Crystal record: Cu2ZrTe3 (P21/m)

Cu2ZrTe3 was modelled from Cu2TiTe3 (P21/m) by replacing Ti by Zr.

How was it computed?
We optimised the atoms and lattice with plane-wave rev-vdW-DF2 in VASP, keeping the symmetry. We then ran r2SCAN+D3(BJ) (VASP) on the result.

Computing times, on virtual CPUs of a shared Intel Xeon server
Method | k-points | One run
rev-vdW-DF2 (VASP) | 4×8×3 | 2.2 min on 8 CPUs
r2SCAN+D3(BJ) (VASP) | 4×8×3 | 6.7 min on 8 CPUs
HSE06+D3(BJ) (VASP) | 4×8×4 | 57 min on 16 CPUs
One run is the wall time to compute the 12-atom cell from scratch, at fixed geometry with those k-points, plus any analysis of its bands, orbitals and charges, which differs between methods. HSE06+D3(BJ) (VASP) takes its exact exchange from every second k-point along each axis.

The density of states is a broadened average over interpolated bands, and can be 20% or more from the value at the Fermi level itself.

Where are the atoms?
The crystal is monoclinic (P21/m). Its primitive cell in fractional coordinates:
a, b, c = 7.579, 3.97, 10.548 Å; α, β, γ = 90°, 104.56°, 90°
Zr 0.2315 0.75 0.7064
Zr 0.7685 0.25 0.2936
Cu 0.0435 0.75 0.4281
Cu 0.9565 0.25 0.5719
Cu 0.5816 0.75 0.0861
Cu 0.4184 0.25 0.9139
Te 0.5951 0.75 0.8356
Te 0.4049 0.25 0.1644
Te 0.721 0.75 0.4961
Te 0.279 0.25 0.5039
Te 0.9429 0.75 0.1672
Te 0.0571 0.25 0.8328

What does the calculation predict?
Property | rev-vdW-DF2 | r2SCAN+D3(BJ)
Formation energy (eV/atom) | −0.480 | n/a
Volume per atom (Å³) | 25.60 | n/a
Density of states within 0.4 eV of E_F (states/eV per atom) | 0.18 | 0.13

It has no band gap in rev-vdW-DF2, and the states at the Fermi level are mainly Zr d, Te p and Cu d.